Relaxed structures: OsAl

In OsAl, a fraction x of the Os atoms was replaced by Co. Every composition used one cell of 8 atoms with 4 of these sites, and the atoms and the lattice relaxed.

CoOs3Al4 (Im-3m), relaxed in LDA (GPAW):
{"group": "Im-3m", "cell": {"a": 5.883}, "sites": [["Al", "8c", 0.25, 0.25, 0.25], ["Co", "2a", 0, 0, 0], ["Os", "6b", 0, 0, 0.5]]}

CoOsAl2 (P4/mmm), relaxed in PBEsol (VASP):
{"group": "P4/mmm", "cell": {"a": 4.107, "c": 2.974}, "sites": [["Al", "2f", 0, 0.5, 0], ["Co", "1d", 0.5, 0.5, 0.5], ["Os", "1b", 0, 0, 0.5]]}

CoOsAl2 (P4/mmm), relaxed in LDA (GPAW):
{"group": "P4/mmm", "cell": {"a": 4.074, "c": 2.95}, "sites": [["Al", "2f", 0, 0.5, 0], ["Co", "1d", 0.5, 0.5, 0.5], ["Os", "1b", 0, 0, 0.5]]}

CoOsAl2 (P4/mmm), relaxed in rSCAN (VASP):
{"group": "P4/mmm", "cell": {"a": 4.106, "c": 2.977}, "sites": [["Al", "2f", 0, 0.5, 0], ["Co", "1d", 0.5, 0.5, 0.5], ["Os", "1b", 0, 0, 0.5]]}

Co3OsAl4 (Im-3m), relaxed in LDA (GPAW):
{"group": "Im-3m", "cell": {"a": 5.713}, "sites": [["Al", "8c", 0.25, 0.25, 0.25], ["Co", "6b", 0, 0, 0.5], ["Os", "2a", 0, 0, 0]]}
